Computed properties of IrWO5 (I4mm)

The starting structure is that of Ta2O5 (I4/mmm), with Ta replaced by equal parts of Ir and W in one ordered arrangement.

How was it computed?
We optimised the atoms and lattice with plane-wave r2SCAN in VASP, keeping the symmetry. For comparison we relaxed it with PBEsol (Quantum ESPRESSO), the machine-learned potential PET-OMat-S and rVV10 (VASP).

Computing times, on virtual CPUs of a shared server
Method | k-points | One run
r2SCAN (VASP) | 10×10×10 | not given
r2SCAN (GPAW) | 10×10×10 | 7.4 min on 8 CPUs
PBEsol (Quantum ESPRESSO) | 10×10×10 | not given
rVV10 (VASP) | 10×10×10 | not given
r2SCAN+rVV10 (VASP) | 10×10×10 | not given
PET-OMat-S | n/a | under 1 s on 1 CPU
One run is the wall time to compute the 7-atom cell from scratch, at fixed geometry with those k-points, plus any analysis of its bands, orbitals and charges, which differs between methods.

The density of states is a broadened average over interpolated bands, and can be 20% or more from the value at the Fermi level itself.

What does the calculation predict?
Property | Method and value
Formation energy (eV/atom) | r2SCAN gives −1.267, PBEsol gives −1.203
Volume per atom (Å³) | r2SCAN gives 17.05, PBEsol gives 16.97, PET-OMat-S gives 18.13, rVV10 gives 17.67
Density of states at E_F (states/eV per atom) | r2SCAN gives 0.33, PBEsol gives 0.60, rVV10 gives 0.70

It has no band gap in r2SCAN, and the states at the Fermi level are mainly Ir d and O p.

What is known of its stability?
At 0 K, PET-OMat-S finds it unstable, with imaginary vibration at the zone centre (down to 26i cm⁻¹).

Where are the atoms?
The crystal is tetragonal (I4mm). Its primitive cell in fractional coordinates:
a, b, c = 5.685, 5.685, 5.685 Å; α, β, γ = 124.73°, 124.73°, 81.99°
O 0.9964 0.9964 0
O 0.4994 0.0136 0
O 0.0136 0.4994 0
O 0.0136 0.0136 0.5143
O 0.4994 0.4994 0.4857
W 0.2052 0.2052 0
Ir 0.7724 0.7724 0